Relaxed structures: Cd3Zn3S2Se4

In Cd3Zn3S2Se4, one S atom in 4 (next to 2 Cd and 2 Zn) was replaced by P, As or Br. All runs used one cell of 24 atoms, in which the atoms and the lattice relaxed.

P substituting for S (next to 2 Cd and 2 Zn) in Cd3Zn3S2Se4 (Pm), 1 in 4, relaxed in r2SCAN:
24
Lattice="0 -8.1765 0 -7.0563 -4.0883 0.0115 0.0158 4.0883 -10.2021" pbc="T T T"
Se -4.686 0 -9.569
Se -4.69 -4.088 -9.542
S -1.167 -2.029 -9.473
S -1.167 2.029 -9.473
Cd -4.66 0 -6.967
Cd -4.655 -4.088 -6.903
Cd -1.184 -2.045 -6.944
Cd -1.184 2.045 -6.944
Se -5.863 -6.15 -5.868
Se -5.863 -2.026 -5.868
Se -2.332 0 -5.779
Se -2.303 -4.088 -5.749
Zn -2.268 -4.088 -3.27
Zn -2.252 0 -3.329
Cd -5.974 -10.271 -3.226
Cd -5.974 -6.082 -3.226
Se -3.409 -6.141 -2.506
Se -3.409 -2.036 -2.506
S -0.113 -4.088 -2.382
P -0.145 0 -2.373
Zn -0.125 -8.177 -0.08
Zn -3.43 -6.134 -0.048
Zn -0.109 -4.088 -0.039
Zn -3.43 -2.043 -0.048

P substituting for S (next to 2 Cd and 2 Zn) in Cd3Zn3S2Se4 (Pm), 1 in 4, relaxed in PBEsol:
24
Lattice="0 -8.1092 0 -7.0082 -4.0546 0.0126 0.0175 4.0546 -10.1248" pbc="T T T"
Se -4.658 -4.055 -9.463
Se -4.657 0 -9.502
S -1.155 -2.014 -9.4
S -1.155 2.014 -9.4
Cd -1.172 -2.026 -6.896
Cd -4.625 0 -6.922
Cd -1.172 2.026 -6.896
Cd -4.625 -4.055 -6.846
Se -5.823 -6.104 -5.817
Se -5.823 -2.005 -5.817
Se -2.286 -4.055 -5.71
Se -2.316 0 -5.74
Zn -2.236 0 -3.304
Cd -5.932 -10.187 -3.197
Cd -5.932 -6.031 -3.197
Zn -2.251 -4.055 -3.245
Se -3.389 -6.091 -2.488
Se -3.389 -2.018 -2.488
S -0.105 -4.055 -2.366
P -0.141 0 -2.358
Zn -0.128 -8.109 -0.073
Zn -3.406 -6.084 -0.043
Zn -0.107 -4.055 -0.035
Zn -3.406 -2.025 -0.043

P substituting for S (next to 2 Cd and 2 Zn) in Cd3Zn3S2Se4 (Pm), 1 in 4, relaxed in r2SCAN+rVV10:
24
Lattice="0 -8.1317 0 -7.0171 -4.0658 0.0116 0.016 4.0658 -10.165" pbc="T T T"
Se -4.665 -4.066 -9.506
Se -4.663 0 -9.543
S -1.159 -2.02 -9.437
S -1.159 2.02 -9.437
Cd -4.631 0 -6.954
Cd -4.627 -4.066 -6.879
Cd -1.176 -2.034 -6.92
Cd -1.176 2.034 -6.92
Se -5.827 -6.119 -5.842
Se -5.827 -2.013 -5.842
Se -2.319 0 -5.757
Se -2.288 -4.066 -5.721
Zn -2.257 -4.066 -3.255
Zn -2.241 0 -3.323
Cd -5.941 -10.214 -3.214
Cd -5.941 -6.049 -3.214
Se -3.39 -6.109 -2.497
Se -3.39 -2.023 -2.497
S -0.111 -4.066 -2.369
P -0.146 0 -2.362
Zn -0.131 -8.132 -0.075
Zn -3.412 -6.101 -0.049
Zn -0.105 -4.066 -0.035
Zn -3.412 -2.03 -0.049

As substituting for S (next to 2 Cd and 2 Zn) in Cd3Zn3S2Se4 (Pm), 1 in 4, relaxed in r2SCAN:
24
Lattice="0 -8.2152 0 -7.0629 -4.1076 0.004 0.0053 4.1076 -10.2401" pbc="T T T"
Se -4.701 -4.108 -9.575
Se -4.689 0 -9.62
S -1.181 -2.033 -9.489
S -1.181 2.033 -9.489
Cd -1.199 -2.056 -6.953
Cd -4.681 0 -7.02
Cd -1.199 2.056 -6.953
Cd -4.663 -4.108 -6.927
Se -5.87 -6.184 -5.92
Se -5.87 -2.032 -5.92
Se -2.313 -4.108 -5.764
Se -2.357 0 -5.825
Zn -2.33 0 -3.396
Cd -5.952 -10.262 -3.284
Cd -5.952 -6.169 -3.284
Zn -2.269 -4.108 -3.289
Se -3.404 -6.168 -2.509
Se -3.404 -2.047 -2.509
S -0.12 -4.108 -2.377
As -0.143 0 -2.382
Zn -0.127 -8.215 -0.005
Zn -3.431 -6.17 -0.041
Zn -0.105 -4.108 -0.027
Zn -3.431 -2.045 -0.041

As substituting for S (next to 2 Cd and 2 Zn) in Cd3Zn3S2Se4 (Pm), 1 in 4, relaxed in PBEsol:
24
Lattice="0 -8.1564 0 -7.0105 -4.0782 0.0037 0.0048 4.0782 -10.1625" pbc="T T T"
Zn -0.128 -4.078 -10.16
Se -4.659 0 -9.557
Se -4.669 -4.078 -9.496
S -1.17 -2.019 -9.416
S -1.17 2.019 -9.416
Cd -4.648 0 -6.979
Cd -4.633 -4.078 -6.869
Cd -1.188 -2.041 -6.904
Cd -1.188 2.041 -6.904
Se -5.826 -6.144 -5.871
Se -5.826 -2.013 -5.871
Se -2.342 0 -5.79
Se -2.295 -4.078 -5.726
Zn -2.317 0 -3.376
Cd -5.907 -10.187 -3.255
Cd -5.907 -6.126 -3.255
Zn -2.25 -4.078 -3.264
Se -3.381 -6.124 -2.491
Se -3.381 -2.032 -2.491
S -0.112 -4.078 -2.36
As -0.142 0 -2.367
Zn -3.404 -6.127 -0.037
Zn -0.101 -4.078 -0.022
Zn -3.404 -2.029 -0.037

As substituting for S (next to 2 Cd and 2 Zn) in Cd3Zn3S2Se4 (Pm), 1 in 4, relaxed in r2SCAN+rVV10:
24
Lattice="0 -8.1707 0 -7.021 -4.0853 0.004 0.0053 4.0853 -10.2034" pbc="T T T"
Se -4.663 0 -9.596
Se -4.673 -4.085 -9.541
S -1.172 -2.023 -9.454
S -1.172 2.023 -9.454
Cd -4.653 0 -7.009
Cd -4.632 -4.085 -6.905
Cd -1.191 -2.046 -6.93
Cd -1.191 2.046 -6.93
Se -5.832 -6.152 -5.895
Se -5.832 -2.019 -5.895
Se -2.344 0 -5.804
Se -2.297 -4.085 -5.736
Zn -2.322 0 -3.39
Cd -5.919 -10.207 -3.272
Cd -5.919 -6.134 -3.272
Zn -2.257 -4.085 -3.275
Se -3.385 -6.136 -2.499
Se -3.385 -2.035 -2.499
S -0.118 -4.085 -2.363
As -0.148 0 -2.37
Zn -0.125 -8.171 0
Zn -3.41 -6.14 -0.043
Zn -0.104 -4.085 -0.023
Zn -3.41 -2.031 -0.043

Br substituting for S (next to 2 Cd and 2 Zn) in Cd3Zn3S2Se4 (Pm), 1 in 4, relaxed in r2SCAN:
24
Lattice="0 -8.2616 0 -7.1985 -4.1308 0.0065 0.0091 4.1308 -10.2429" pbc="T T T"
Zn -0.07 -4.131 -9.944
Se -4.8 -4.131 -9.591
Se -4.773 0 -9.608
S -1.201 -2.06 -9.532
S -1.201 2.06 -9.532
Cd -1.237 -2.075 -6.97
Cd -4.77 0 -6.962
Cd -1.237 2.075 -6.97
Cd -4.733 -4.131 -6.937
Se -6.018 -6.19 -5.955
Se -6.018 -2.072 -5.955
Se -2.369 -4.131 -5.795
Se -2.391 0 -5.837
Cd -5.937 -10.117 -3.353
Zn -2.58 -8.262 -3.419
Cd -5.937 -6.406 -3.353
Zn -2.307 -4.131 -3.34
Se -3.452 -6.178 -2.494
Se -3.452 -2.083 -2.494
S -0.161 -4.131 -2.373
Br -0.124 0 -2.423
Zn -3.508 -6.223 -0.008
Zn -0.091 -4.131 0
Zn -3.508 -2.039 -0.008

Br substituting for S (next to 2 Cd and 2 Zn) in Cd3Zn3S2Se4 (Pm), 1 in 4, relaxed in PBEsol:
24
Lattice="0 -8.2116 0 -7.143 -4.1058 0.0081 0.0113 4.1058 -10.1447" pbc="T T T"
Zn -0.077 0 -10.138
Zn -0.071 -4.106 -9.856
Se -4.763 -4.106 -9.493
Se -4.735 0 -9.514
S -1.187 -2.045 -9.443
S -1.187 2.045 -9.443
Cd -4.699 -4.106 -6.862
Cd -1.225 -2.061 -6.909
Cd -4.737 0 -6.89
Cd -1.225 2.061 -6.909
Se -5.972 -6.152 -5.894
Se -5.972 -2.06 -5.894
Se -2.347 -4.106 -5.752
Se -2.369 0 -5.794
Zn -2.549 -8.212 -3.385
Cd -5.893 -10.061 -3.311
Cd -5.893 -6.363 -3.311
Zn -2.29 -4.106 -3.312
Se -3.426 -6.138 -2.47
Se -3.426 -2.074 -2.47
S -0.154 -4.106 -2.354
Br -0.121 0 -2.401
Zn -3.482 -6.185 0.003
Zn -3.482 -2.027 0.003

Br substituting for S (next to 2 Cd and 2 Zn) in Cd3Zn3S2Se4 (Pm), 1 in 4, relaxed in r2SCAN+rVV10:
24
Lattice="0 -8.2166 0 -7.1621 -4.1083 0.0086 0.012 4.1083 -10.1889" pbc="T T T"
Zn -0.079 0 -10.184
Zn -0.066 -4.108 -9.889
Se -4.746 0 -9.561
Se -4.775 -4.108 -9.544
S -1.192 -2.047 -9.486
S -1.192 2.047 -9.486
Cd -4.703 -4.108 -6.903
Cd -1.229 -2.062 -6.94
Cd -4.744 0 -6.925
Cd -1.229 2.062 -6.94
Se -5.987 -6.154 -5.92
Se -5.987 -2.063 -5.92
Se -2.352 -4.108 -5.763
Se -2.376 0 -5.803
Zn -2.56 -8.217 -3.396
Cd -5.909 -10.066 -3.328
Cd -5.909 -6.367 -3.328
Zn -2.296 -4.108 -3.322
Se -3.433 -6.142 -2.479
Se -3.433 -2.074 -2.479
S -0.161 -4.108 -2.358
Br -0.125 0 -2.405
Zn -3.491 -6.188 -0.006
Zn -3.491 -2.029 -0.006
